Relaxed structures from a DFT study of Zn on Sn's site in SnO2 (P42/mnm)

They can include metastable forms and reference structures, such as a clean host or a free molecule. Learned potentials proposed many of the starting structures, and made any amorphous part.

A periodic cell (O96Sn47Zn, charge +1, atomic moments summing to 0.9 μB), relaxed in r2SCAN:
144
Lattice="-9.5187 -9.5187 0 9.5187 -9.5187 0 0 -9.5187 9.6027" pbc="T T T"
O -1.46 -15.731 0.003
Sn -0.005 -14.297 0.006
Sn 4.732 -14.305 0.012
O 1.454 -12.855 0.006
O -3.284 -12.828 0.002
O -6.146 -11.011 0.005
O -1.451 -10.983 0.006
O 3.302 -10.997 0.007
Sn -4.736 -9.527 0.013
Sn -0.005 -9.516 0.017
Sn 4.754 -9.524 0.003
O -3.319 -8.056 0.011
O 1.447 -8.06 0.011
O -6.34 -6.359 0.02
O -1.471 -6.206 0.007
O 3.319 -6.213 0.006
Sn -0.007 -4.746 0.007
O 1.433 -3.252 0.039
O -1.474 -1.521 0.012
O -8.024 -9.084 0.747
O -0.944 -18.154 1.588
Sn -2.37 -16.688 1.595
O 0.904 -15.299 1.589
O -3.806 -15.216 1.6
O -5.632 -13.399 1.599
O -0.904 -13.376 1.615
O 3.79 -13.409 1.604
Sn -7.018 -11.964 1.583
Sn -2.362 -11.911 1.609
Sn 2.366 -11.906 1.607
Sn 7.119 -11.904 1.586
O 0.914 -10.452 1.611
O -3.822 -10.446 1.614
O 5.671 -10.449 1.606
O -5.661 -8.581 1.631
O -0.934 -8.596 1.611
O 3.828 -8.6 1.601
Sn -2.377 -7.133 1.609
Sn 2.385 -7.135 1.59
O -3.886 -5.72 1.606
O 0.94 -5.662 1.601
O -0.951 -3.849 1.602
Sn 2.403 -16.667 1.737
O -8.27 -10.137 1.661
O -8.104 -12.731 3.148
O -1.409 -20.501 3.176
Sn -0.091 -18.933 3.246
O -3.307 -17.589 3.214
O -1.446 -15.765 3.215
O -6.197 -15.73 3.181
Sn -4.723 -14.294 3.203
Sn -0.001 -14.309 3.219
Sn 4.768 -14.264 3.221
O 1.451 -12.852 3.202
O -3.289 -12.824 3.209
O 6.217 -12.81 3.2
O -6.184 -10.982 3.192
O -1.452 -10.975 3.207
O 3.3 -10.992 3.204
Sn -4.723 -9.529 3.228
Sn -0.006 -9.517 3.216
Sn 4.749 -9.526 3.199
O -3.3 -8.06 3.21
O 1.448 -8.062 3.175
O -1.463 -6.199 3.202
Sn -0.005 -4.743 3.189
O 1.419 -17.535 3.299
O 3.316 -15.726 3.269
Sn 2.376 -7.142 4.741
O -0.908 -22.853 4.792
Sn -2.364 -21.408 4.798
Sn 2.361 -21.395 4.794
O -3.821 -19.959 4.796
O 0.91 -19.924 4.785
O 3.826 -18.13 4.81
Sn -2.408 -16.647 4.821
Sn 7.142 -16.649 4.808
O -8.575 -15.177 4.78
O -3.825 -15.181 4.813
O 0.93 -15.202 4.831
O 5.684 -15.189 4.812
O -0.929 -13.367 4.809
O -5.69 -13.335 4.776
O 3.83 -13.343 4.809
Sn -2.36 -11.896 4.813
Sn 2.361 -11.901 4.808
O -3.83 -10.455 4.822
O 0.926 -10.432 4.81
O -0.912 -8.581 4.812
O 3.832 -8.597 4.799
O -0.969 -18.1 4.869
Sn 2.393 -16.651 4.875
O -6.178 -15.693 6.304
Sn -0.002 -23.802 6.391
O 1.452 -22.348 6.397
O -1.442 -20.496 6.407
O 3.298 -20.505 6.406
Sn -4.765 -19.053 6.398
Sn 0.006 -19.041 6.431
Sn 4.757 -19.038 6.418
O -3.345 -17.57 6.423
O 1.449 -17.581 6.441
O 6.196 -17.571 6.394
O -1.48 -15.723 6.421
O 3.316 -15.724 6.441
O 8.051 -15.697 6.387
Sn -0.005 -14.278 6.418
Sn 4.756 -14.251 6.413
Sn -4.75 -14.23 6.393
O -3.302 -12.816 6.416
O 1.448 -12.821 6.412
O 6.224 -12.809 6.402
O -1.457 -10.973 6.414
O 3.306 -10.976 6.402
Sn 0.007 -9.508 6.437
O 1.492 -8.036 6.38
O 8.63 -18.016 7.949
Sn -7.038 -16.575 7.861
O 0.926 -24.792 8.016
O -0.899 -22.882 8.003
O 3.772 -22.938 8.015
Sn -2.369 -21.42 8.003
Sn 2.368 -21.421 8.01
O 0.919 -19.971 8.023
O 5.673 -19.971 8.008
O -3.825 -19.944 8.002
O -5.747 -18.135 8.031
O -0.938 -18.117 8.02
O 3.82 -18.122 8.012
Sn -2.388 -16.656 8.015
Sn 2.379 -16.652 8.028
Sn 7.147 -16.66 7.991
O -3.912 -15.246 8.011
O 0.928 -15.191 8.023
O 5.701 -15.194 7.989
O -0.934 -13.364 8.009
O 3.822 -13.338 8.02
Sn -2.379 -11.899 8.019
Sn 2.341 -11.856 8.011
O 0.918 -10.402 8.016
Zn 9.207 -19.055 9.486
O 6.17 -22.371 9.599
O 6.208 -17.585 9.593
Sn 4.794 -14.299 9.586

A periodic cell (O48Sn23Zn, charge +2, net moment 2 μB), relaxed in HSE06:
72
Lattice="9.5187 0 0 0 9.5187 0 0 0 9.6027" pbc="T T T"
O 3.204 3.187 0.003
O 1.492 0.289 0.687
O 1.174 8.88 1.534
O 3.839 0.942 1.586
Sn 7.128 2.416 1.612
O 0.929 3.775 1.572
O 5.638 3.804 1.594
O 3.841 5.584 1.574
O 8.609 5.655 1.59
Sn 2.489 7.049 1.564
Sn 7.138 7.111 1.579
O 5.687 8.598 1.595
O 8.568 0.996 1.668
Sn 2.449 2.432 1.719
O 1.426 6.281 3.136
Sn 4.783 -0.001 3.2
Sn 9.419 0.125 3.236
O 1.454 1.484 3.216
O 6.187 1.491 3.207
O 8.036 3.342 3.21
Sn 4.797 4.789 3.211
Sn 9.514 4.761 3.192
O 6.241 6.241 3.193
O 3.295 8.07 3.152
O 8.121 8.069 3.152
O 3.336 3.332 3.252
O 3.822 0.897 4.793
O 8.558 0.997 4.823
Sn 2.387 2.371 4.793
Sn 7.091 2.427 4.8
O 0.936 3.844 4.79
O 5.687 3.894 4.792
O 3.833 5.74 4.774
O 8.63 5.716 4.785
Sn 2.348 7.184 4.776
Sn 7.191 7.171 4.788
O 5.712 8.603 4.793
O 0.899 8.674 4.773
O 3.354 3.352 6.307
Sn 9.477 0.075 6.38
O 1.506 1.458 6.427
O 6.17 1.495 6.394
O 8.018 3.369 6.376
Sn 4.787 4.828 6.362
Sn 9.516 4.762 6.381
O 1.458 6.225 6.39
O 6.24 6.245 6.387
O 3.296 8.064 6.401
O 8.1 8.073 6.425
Sn 4.767 9.516 6.391
O 8.642 1.062 7.905
Sn 2.506 2.498 7.862
O 3.764 0.906 8.027
Sn 7.134 2.424 7.969
O 0.941 3.784 8.007
O 5.619 3.803 7.978
O 3.814 5.59 8.003
O 8.627 5.668 7.986
Sn 2.441 7.073 7.981
Sn 7.138 7.113 8
O 0.925 8.565 7.958
O 5.686 8.61 7.987
Zn 8.71 0.183 9.558
O 6.283 1.418 9.584
O 8.043 3.319 9.593
Sn 4.789 4.719 9.586
Sn 9.512 4.755 9.591
O 1.46 6.229 9.594
O 6.194 6.179 9.587
O 8.059 7.944 9.592
O 3.37 7.991 9.576
Sn 4.786 9.515 9.595

A periodic cell (O48Sn23Zn, charge +1, net moment 1 μB), relaxed in HSE06:
72
Lattice="9.5187 0 0 0 9.5187 0 0 0 9.6027" pbc="T T T"
O 1.438 6.237 0.017
O 1.537 0.333 0.77
O 8.583 0.928 1.593
O 3.84 0.953 1.601
Sn 7.149 2.365 1.586
O 0.92 3.781 1.568
O 5.652 3.794 1.579
O 3.836 5.562 1.58
O 8.589 5.659 1.591
Sn 2.499 7.037 1.563
Sn 7.125 7.13 1.573
O 5.669 8.604 1.597
O 1.224 8.9 1.607
Sn 2.438 2.435 1.719
O 1.423 6.272 3.132
Sn 4.776 0 3.202
Sn 9.398 0.139 3.242
O 1.431 1.515 3.227
O 6.205 1.472 3.204
O 3.34 3.331 3.249
O 8.05 3.307 3.196
Sn 4.817 4.768 3.205
Sn 9.5 4.76 3.184
O 6.233 6.242 3.183
O 3.305 8.055 3.156
O 8.104 8.069 3.153
O 3.812 0.907 4.786
Sn 2.374 2.387 4.793
Sn 7.105 2.413 4.805
O 0.928 3.863 4.783
O 5.692 3.892 4.807
O 3.833 5.73 4.754
O 8.604 5.706 4.774
Sn 2.345 7.173 4.772
Sn 7.173 7.174 4.785
O 5.693 8.602 4.788
O 0.905 8.665 4.755
O 8.567 0.973 4.862
O 3.343 3.363 6.311
Sn 0.015 0.005 6.441
O 1.487 1.499 6.402
O 6.148 1.498 6.387
O 8.015 3.368 6.381
Sn 9.504 4.77 6.38
Sn 4.752 4.857 6.377
O 1.449 6.217 6.371
O 6.221 6.251 6.391
O 3.299 8.057 6.378
O 8.06 8.07 6.395
Sn 4.751 9.513 6.388
O 8.601 1.041 7.905
Sn 2.484 2.49 7.857
O 3.759 0.914 8.018
Sn 7.128 2.399 7.974
O 0.927 3.791 8.01
O 5.609 3.812 7.971
O 3.759 5.643 8.008
O 8.61 5.673 7.984
Sn 7.139 7.139 7.992
Sn 2.314 7.195 7.986
O 0.906 8.633 7.997
O 5.67 8.615 7.984
Zn 9.079 0.014 9.441
O 6.205 1.465 9.58
O 3.187 3.175 9.602
O 8.035 3.325 9.588
Sn 4.779 4.732 9.57
Sn 9.499 4.767 9.589
O 6.183 6.188 9.58
O 3.365 8.001 9.592
O 8.014 7.977 9.599
Sn 4.773 9.517 9.592

A periodic cell (O48Sn23Zn, net moment 2 μB), relaxed in HSE06:
72
Lattice="9.5187 0 0 0 9.5187 0 0 0 9.6027" pbc="T T T"
O 6.203 1.469 -0.001
O 8.052 3.316 -0.001
O 3.837 0.92 1.601
O 8.603 0.915 1.592
Sn 2.363 2.362 1.601
Sn 7.145 2.375 1.589
O 0.922 3.838 1.601
O 5.682 3.839 1.596
O 3.838 5.682 1.595
O 8.599 5.681 1.601
Sn 2.373 7.147 1.586
Sn 7.157 7.156 1.602
O 0.913 8.609 1.585
O 5.683 8.599 1.601
Sn 4.76 0 3.197
O 1.458 1.459 3.209
O 6.226 1.453 3.195
O 3.301 3.299 3.193
O 8.068 3.292 3.195
Sn 0.001 4.76 3.198
Sn 4.76 4.759 3.197
O 1.453 6.229 3.195
O 6.22 6.219 3.193
O 3.291 8.066 3.195
O 8.062 8.061 3.209
Sn 0.003 9.517 3.184
O 3.846 0.927 4.8
O 8.601 0.918 4.799
Sn 2.385 2.384 4.8
Sn 7.145 2.374 4.798
O 0.928 3.846 4.8
O 5.684 3.836 4.801
O 3.836 5.682 4.799
O 8.592 5.673 4.8
Sn 2.375 7.145 4.802
Sn 7.136 7.135 4.8
O 0.919 8.601 4.801
O 5.675 8.592 4.8
Sn -0.001 0.002 6.416
Sn 4.761 0 6.402
O 1.458 1.458 6.391
O 6.229 1.453 6.404
O 3.3 3.299 6.406
O 8.067 3.29 6.404
Sn 0.001 4.759 6.402
Sn 4.76 4.76 6.403
O 1.453 6.227 6.405
O 6.22 6.22 6.406
O 3.294 8.066 6.405
O 8.063 8.06 6.391
O 3.838 0.92 7.998
O 8.607 0.91 8.014
Sn 2.363 2.362 7.998
Sn 7.148 2.372 8.014
O 0.921 3.837 7.998
O 5.683 3.837 8.004
O 3.839 5.68 8.004
O 8.599 5.681 7.998
Sn 2.376 7.143 8.011
Sn 7.157 7.156 7.998
O 0.917 8.603 8.008
O 5.683 8.599 7.998
Zn 0.001 0.001 9.601
Sn 4.76 0 9.601
O 1.451 1.452 9.601
O 3.29 3.289 9.601
Sn 0.001 4.759 9.601
Sn 4.76 4.759 9.601
O 1.469 6.203 9.601
O 6.231 6.23 9.601
O 3.317 8.05 9.6
O 8.069 8.066 9.601

A periodic cell (O48Sn23Zn, charge -2), relaxed in HSE06:
72
Lattice="9.5187 0 0 0 9.5187 0 0 0 9.6027" pbc="T T T"
Zn 0.002 0.005 0.001
O 3.842 0.915 1.605
O 8.578 0.938 1.647
Sn 7.17 2.349 1.599
Sn 2.356 2.355 1.579
O 0.918 3.843 1.606
O 5.692 3.829 1.604
O 3.829 5.689 1.604
O 8.602 5.676 1.606
Sn 2.351 7.169 1.599
Sn 7.165 7.164 1.578
O 0.943 8.579 1.649
O 5.679 8.604 1.605
Sn 0.001 0 3.16
Sn 4.76 0 3.2
O 1.469 1.47 3.213
O 6.19 1.475 3.213
O 3.301 3.299 3.19
O 8.046 3.328 3.213
Sn 0.001 4.759 3.2
Sn 4.761 4.759 3.189
O 1.474 6.191 3.214
O 6.22 6.22 3.189
O 3.331 8.043 3.214
O 8.051 8.048 3.213
O 3.835 0.917 4.8
O 8.599 0.92 4.8
Sn 2.387 2.386 4.8
Sn 7.148 2.372 4.799
O 0.919 3.836 4.8
O 5.68 3.841 4.8
O 3.841 5.678 4.799
O 8.601 5.683 4.799
Sn 2.373 7.147 4.8
Sn 7.134 7.133 4.8
O 0.922 8.599 4.8
O 5.685 8.601 4.8
Sn 0.001 0 6.44
Sn 4.76 0 6.4
O 1.469 1.47 6.386
O 6.19 1.475 6.386
O 3.301 3.299 6.41
O 8.046 3.328 6.386
Sn 0.001 4.759 6.399
Sn 4.76 4.76 6.41
O 1.475 6.19 6.386
O 6.22 6.22 6.41
O 3.331 8.043 6.386
O 8.051 8.049 6.387
O 3.842 0.916 7.994
O 8.578 0.94 7.951
Sn 2.356 2.355 8.021
Sn 7.169 2.35 8
O 0.918 3.843 7.995
O 5.692 3.829 7.995
O 3.829 5.69 7.995
O 8.602 5.675 7.994
Sn 2.351 7.17 8
Sn 7.165 7.164 8.021
O 0.943 8.579 7.952
O 5.679 8.603 7.995
Sn 4.76 0 9.601
O 1.481 1.483 9.601
O 6.189 1.476 9.601
O 3.318 3.315 9.601
O 8.045 3.328 9.601
Sn 0.001 4.759 9.601
Sn 4.76 4.76 9.601
O 1.475 6.19 9.601
O 6.202 6.203 9.601
O 3.331 8.043 9.601
O 8.04 8.035 9.601

A periodic cell (O48Sn23Zn, charge -1, net moment 1 μB), relaxed in HSE06:
72
Lattice="9.5187 0 0 0 9.5187 0 0 0 9.6027" pbc="T T T"
O 8.052 3.315 -0.001
O 3.849 0.925 1.602
O 8.594 0.924 1.608
Sn 2.362 2.362 1.576
Sn 7.159 2.361 1.597
O 0.925 3.849 1.604
O 5.692 3.829 1.606
O 3.833 5.686 1.606
O 8.594 5.669 1.602
Sn 2.369 7.151 1.585
Sn 7.158 7.158 1.577
O 0.915 8.607 1.588
O 5.672 8.596 1.604
Sn 4.761 0.002 3.195
Sn 9.508 0.012 3.17
O 1.464 1.462 3.209
O 6.22 1.457 3.21
O 3.302 3.298 3.189
O 8.064 3.298 3.209
Sn 4.763 4.757 3.195
Sn 9.517 4.76 3.196
O 1.448 6.228 3.194
O 6.221 6.219 3.189
O 3.293 8.07 3.194
O 8.06 8.055 3.209
O 3.849 0.927 4.8
O 8.603 0.915 4.809
Sn 2.387 2.386 4.799
Sn 7.148 2.372 4.807
O 0.929 3.848 4.797
O 5.686 3.835 4.804
O 3.835 5.684 4.794
O 8.592 5.67 4.801
Sn 2.373 7.146 4.791
Sn 7.134 7.133 4.799
O 0.918 8.603 4.789
O 5.673 8.592 4.797
O 6.228 1.448 6.404
O 1.462 1.463 6.389
O 3.3 3.3 6.408
O 8.073 3.291 6.404
Sn 0.004 4.759 6.402
Sn 4.758 4.762 6.403
O 1.456 6.22 6.388
O 6.219 6.221 6.408
O 3.301 8.062 6.388
O 8.058 8.057 6.388
Sn 0.013 9.507 6.427
Sn 4.761 9.516 6.403
O 3.849 0.922 7.994
O 8.606 0.912 8.009
Sn 2.363 2.361 8.021
Sn 7.152 2.367 8.012
O 0.927 3.85 7.996
O 5.689 3.832 7.991
O 3.829 5.69 7.991
O 8.597 5.67 7.994
Sn 2.362 7.158 8
Sn 7.159 7.157 8.021
O 0.927 8.594 7.99
O 5.671 8.594 7.996
Zn 0.002 0.001 9.6
Sn 4.761 0 9.601
O 1.486 1.486 9.6
O 6.203 1.469 9.602
O 3.324 3.321 9.6
Sn 0.001 4.759 9.6
Sn 4.761 4.759 9.6
O 1.469 6.204 9.599
O 6.198 6.197 9.6
O 3.318 8.05 9.598
O 8.035 8.032 9.6

A periodic cell (O48Sn23Zn), relaxed in HSE06:
72
Lattice="9.5187 0 0 0 9.5187 0 0 0 9.6027" pbc="T T T"
Sn 4.782 0.005 0.002
O 3.178 3.152 0.007
O 1.449 6.25 0.021
O 1.461 0.586 0.707
O 3.916 0.94 1.632
O 8.498 0.913 1.645
Sn 7.139 2.377 1.596
O 0.921 3.758 1.574
O 5.647 3.815 1.577
O 3.82 5.627 1.576
O 8.6 5.648 1.589
Sn 7.137 7.119 1.571
Sn 2.466 7.152 1.563
O 5.692 8.589 1.597
O 1.211 8.956 1.605
Sn 2.372 2.282 1.677
O 1.423 6.297 3.121
Sn 9.429 0.101 3.209
O 6.198 1.494 3.225
O 3.31 3.291 3.194
O 8.049 3.324 3.205
Sn 0.009 4.754 3.177
Sn 4.77 4.76 3.19
O 6.224 6.225 3.185
O 3.355 8.037 3.186
O 8.113 8.038 3.162
Sn 4.804 9.512 3.21
O 1.409 1.511 3.286
O 3.831 0.904 4.796
O 8.567 0.948 4.843
Sn 2.398 2.393 4.79
Sn 7.12 2.41 4.808
O 0.948 3.873 4.786
O 5.68 3.883 4.795
O 3.817 5.7 4.762
O 8.615 5.69 4.776
Sn 7.177 7.149 4.781
Sn 2.352 7.172 4.77
O 0.91 8.644 4.76
O 5.719 8.603 4.798
O 3.353 3.352 6.325
Sn 0.013 0.004 6.432
O 1.494 1.504 6.402
O 6.158 1.502 6.392
O 8.024 3.366 6.384
Sn 0 4.765 6.382
Sn 4.768 4.84 6.38
O 1.463 6.208 6.368
O 6.228 6.24 6.395
O 3.326 8.04 6.373
O 8.064 8.05 6.39
Sn 4.764 9.509 6.393
O 8.59 1.015 7.907
Sn 2.489 2.467 7.867
O 0.919 8.609 7.946
O 3.782 0.91 8.009
Sn 7.14 2.391 7.983
O 0.938 3.783 8.009
O 5.615 3.817 7.985
O 3.763 5.641 8.003
O 8.625 5.661 7.99
Sn 7.157 7.139 8.001
Sn 2.318 7.198 7.981
O 5.687 8.62 7.991
Zn 9.159 0.038 9.497
O 6.2 1.478 9.581
O 8.046 3.322 9.592
Sn 4.746 4.744 9.582
Sn 0.009 4.756 9.599
O 6.186 6.182 9.576
O 3.371 8.026 9.574
O 8.032 7.973 9.6

A periodic cell (O48Sn23Zn, charge +2, net moment 2 μB), relaxed in DD-RSH-CAM:
72
Lattice="9.5187 0 0 0 9.5187 0 0 0 9.6027" pbc="T T T"
O 1.458 0.199 0.727
O 3.827 0.943 1.583
Sn 7.125 2.428 1.621
O 0.938 3.787 1.574
O 5.636 3.81 1.595
O 3.849 5.586 1.577
O 8.617 5.659 1.588
Sn 2.492 7.046 1.567
Sn 7.133 7.111 1.584
O 5.679 8.605 1.592
O 1.14 8.811 1.585
O 8.553 1.005 1.693
Sn 2.471 2.461 1.731
O 1.446 6.268 3.142
Sn 4.78 -0.001 3.199
Sn 9.428 0.12 3.237
O 1.465 1.495 3.204
O 6.182 1.499 3.208
O 8.033 3.351 3.211
Sn 4.799 4.801 3.216
Sn 9.516 4.767 3.193
O 6.244 6.242 3.192
O 3.308 8.058 3.156
O 8.109 8.075 3.154
O 3.343 3.342 3.265
O 3.821 0.9 4.791
O 8.564 0.999 4.817
Sn 2.382 2.373 4.795
Sn 7.097 2.429 4.798
O 0.931 3.845 4.788
O 5.694 3.896 4.79
O 3.847 5.738 4.777
O 8.633 5.721 4.784
Sn 2.358 7.184 4.773
Sn 7.187 7.175 4.785
O 5.71 8.609 4.791
O 0.899 8.676 4.772
O 3.357 3.352 6.303
Sn 4.768 -0.001 6.386
Sn 9.469 0.079 6.372
O 1.501 1.469 6.424
O 6.172 1.5 6.39
O 8.023 3.368 6.374
Sn 0 4.768 6.377
Sn 4.799 4.82 6.354
O 1.476 6.218 6.385
O 6.245 6.244 6.385
O 3.308 8.054 6.396
O 8.091 8.073 6.419
O 8.611 1.043 7.896
Sn 2.508 2.506 7.852
O 0.951 8.553 7.904
O 3.772 0.918 8.023
Sn 7.133 2.43 7.962
O 0.945 3.793 8.003
O 5.624 3.807 7.982
O 3.834 5.587 7.998
O 8.629 5.668 7.985
Sn 2.459 7.062 7.979
Sn 7.134 7.114 7.993
O 5.678 8.614 7.986
Zn 8.627 0.204 9.58
O 6.292 1.417 9.587
O 3.201 3.183 9.601
O 8.044 3.318 9.593
Sn 4.801 4.726 9.591
Sn 9.516 4.759 9.591
O 1.476 6.222 9.588
O 6.198 6.178 9.586
O 8.018 7.949 9.591
O 3.367 7.989 9.576
Sn 4.779 9.516 9.594

A periodic cell (O48Sn23Zn, charge +1, net moment 1 μB), relaxed in DD-RSH-CAM:
72
Lattice="9.5187 0 0 0 9.5187 0 0 0 9.6027" pbc="T T T"
O 1.447 6.234 0.016
O 1.543 0.293 0.814
O 8.577 0.925 1.61
O 3.842 0.958 1.601
Sn 7.147 2.367 1.587
O 0.924 3.784 1.573
O 5.65 3.799 1.578
O 3.849 5.565 1.579
O 8.598 5.658 1.589
Sn 2.507 7.03 1.564
Sn 7.124 7.127 1.576
O 5.663 8.604 1.595
O 1.201 8.875 1.627
Sn 2.451 2.446 1.728
O 1.435 6.267 3.131
Sn 4.774 0.003 3.198
O 1.438 1.519 3.222
O 6.205 1.478 3.206
O 8.044 3.311 3.196
Sn 4.819 4.769 3.208
Sn 9.501 4.762 3.185
O 6.235 6.24 3.183
O 3.31 8.049 3.152
O 8.095 8.072 3.158
Sn 9.393 0.142 3.252
O 3.338 3.335 3.255
O 3.816 0.909 4.782
Sn 2.375 2.388 4.795
Sn 7.104 2.416 4.808
O 0.924 3.863 4.78
O 5.691 3.895 4.805
O 3.84 5.73 4.757
O 8.607 5.706 4.774
Sn 2.35 7.177 4.768
Sn 7.17 7.173 4.785
O 5.69 8.606 4.785
O 0.899 8.666 4.753
O 8.568 0.977 4.863
O 3.345 3.368 6.304
Sn 0.016 0.007 6.438
O 1.493 1.507 6.402
O 6.151 1.5 6.386
O 8.016 3.37 6.38
Sn 9.509 4.772 6.377
Sn 4.757 4.854 6.377
O 1.455 6.223 6.367
O 6.224 6.248 6.389
O 3.295 8.059 6.375
O 8.054 8.066 6.394
Sn 4.747 9.517 6.384
Sn 2.493 2.5 7.842
O 8.587 1.035 7.893
O 3.77 0.923 8.015
Sn 7.127 2.402 7.971
O 0.933 3.798 8.005
O 5.611 3.817 7.974
O 3.77 5.646 8.006
O 8.614 5.669 7.982
Sn 7.133 7.132 7.991
Sn 2.313 7.199 7.985
O 0.903 8.632 7.984
O 5.662 8.617 7.981
Zn 9.037 0.008 9.436
Sn 4.771 0.002 9.591
O 6.213 1.462 9.579
O 3.176 3.168 9.599
O 8.04 3.319 9.587
Sn 4.781 4.738 9.567
Sn 9.504 4.764 9.588
O 6.187 6.186 9.583
O 3.356 8.005 9.596
O 7.99 7.961 9.597

A periodic cell (O48Sn23Zn, net moment 2 μB), relaxed in DD-RSH-CAM:
72
Lattice="9.5187 0 0 0 9.5187 0 0 0 9.6027" pbc="T T T"
O 1.54 1.511 0.01
O 8.054 3.313 -0.001
O 1.466 6.218 0.023
O 3.317 8.046 0.021
O 8.074 8.051 0.01
O 3.856 0.911 1.609
O 8.586 0.918 1.639
Sn 2.39 2.388 1.587
Sn 7.168 2.351 1.602
O 5.71 3.828 1.606
O 0.922 3.859 1.609
O 3.905 5.641 1.604
O 8.603 5.714 1.585
Sn 2.477 7.046 1.596
O 0.963 8.569 1.646
O 5.705 8.586 1.586
Sn 7.074 7.072 1.652
Sn 4.77 0.007 3.202
Sn 9.427 0.081 3.24
O 1.462 1.436 3.183
O 6.216 1.465 3.216
O 3.291 3.277 3.201
O 8.051 3.319 3.212
Sn 4.766 4.704 3.215
Sn 0 4.76 3.203
O 1.467 6.22 3.18
O 6.207 6.187 3.233
O 3.314 8.049 3.18
O 8.06 8.037 3.182
O 3.832 0.905 4.794
Sn 2.363 2.354 4.803
Sn 7.129 2.398 4.815
O 0.92 3.833 4.793
O 5.654 3.826 4.817
O 3.815 5.667 4.778
O 8.612 5.692 4.795
Sn 7.148 7.138 4.799
Sn 2.363 7.16 4.793
O 0.884 8.613 4.785
O 5.689 8.594 4.792
O 8.569 0.934 4.851
O 1.466 1.461 6.404
O 6.186 1.477 6.392
O 3.286 3.292 6.401
O 8.038 3.347 6.395
Sn 0.007 4.761 6.396
Sn 4.709 4.762 6.399
O 1.465 6.212 6.385
O 6.19 6.195 6.365
O 8.033 8.031 6.401
O 3.319 8.05 6.384
Sn 4.765 9.516 6.395
Sn 0.002 9.501 6.457
O 8.557 0.945 7.936
Sn 7.083 7.08 7.94
O 3.853 0.906 7.993
Sn 2.384 2.374 8.009
Sn 7.152 2.367 7.991
O 5.693 3.848 7.978
O 0.922 3.856 7.997
O 3.84 5.701 8.011
O 8.603 5.712 8.017
Sn 2.345 7.179 7.998
O 0.922 8.585 7.982
O 5.703 8.587 8.017
Zn 0.039 0.257 9.518
Sn 4.753 0.013 9.6
O 6.213 1.463 9.601
O 3.334 3.321 9.598
Sn 0.007 4.744 9.6
Sn 4.789 4.721 9.584
O 6.228 6.211 9.597

A periodic cell (O48Sn23Zn, charge -1, net moment 1 μB), relaxed in DD-RSH-CAM:
72
Lattice="9.5187 0 0 0 9.5187 0 0 0 9.6027" pbc="T T T"
O 3.313 3.324 0.002
Sn 4.722 4.791 0.016
O 6.186 6.204 0.002
Zn 0.078 9.437 0.062
O 3.842 0.92 1.598
O 8.574 0.935 1.642
Sn 7.17 2.344 1.604
Sn 2.35 2.36 1.576
O 0.904 3.841 1.6
O 5.692 3.824 1.592
O 3.826 5.685 1.619
O 8.591 5.669 1.598
Sn 2.358 7.156 1.603
Sn 7.155 7.164 1.576
O 5.676 8.613 1.6
O 0.954 8.564 1.672
Sn 9.509 0.005 3.142
Sn 4.754 0.002 3.199
O 1.465 1.472 3.209
O 6.197 1.471 3.221
O 3.3 3.292 3.189
O 8.046 3.314 3.221
Sn 4.779 4.736 3.189
Sn 9.513 4.76 3.199
O 1.477 6.18 3.208
O 6.219 6.217 3.189
O 3.337 8.034 3.208
O 8.045 8.046 3.209
O 0.943 8.575 4.745
O 3.832 0.919 4.806
O 8.616 0.895 4.814
Sn 2.375 2.385 4.795
Sn 7.155 2.36 4.805
O 0.905 3.832 4.803
O 5.682 3.835 4.817
O 3.845 5.666 4.784
O 8.592 5.679 4.807
Sn 2.392 7.122 4.783
Sn 7.129 7.139 4.795
O 5.686 8.612 4.803
Sn 0.084 9.43 6.349
O 1.438 1.468 6.402
O 6.216 1.465 6.416
O 3.286 3.297 6.404
O 8.052 3.295 6.416
Sn 0.004 4.761 6.399
Sn 4.729 4.785 6.39
O 1.468 6.204 6.378
O 6.214 6.231 6.404
O 3.313 8.043 6.378
O 8.049 8.074 6.403
Sn 4.753 9.509 6.399
O 0.935 8.583 7.93
O 3.848 0.921 7.991
O 8.564 0.947 7.964
Sn 2.372 2.369 8.021
Sn 7.044 2.471 8.005
O 0.912 3.841 7.994
O 5.632 3.885 7.994
O 3.813 5.698 7.989
O 8.59 5.663 7.991
Sn 7.144 7.141 8.021
Sn 2.351 7.163 7.995
O 5.676 8.605 7.993
O 1.474 1.496 9.583
O 6.204 1.473 9.579
O 8.044 3.307 9.579
Sn 0.002 4.763 9.6
O 1.465 6.206 9.597
O 3.311 8.046 9.597
O 8.021 8.037 9.582
Sn 4.751 9.512 9.6
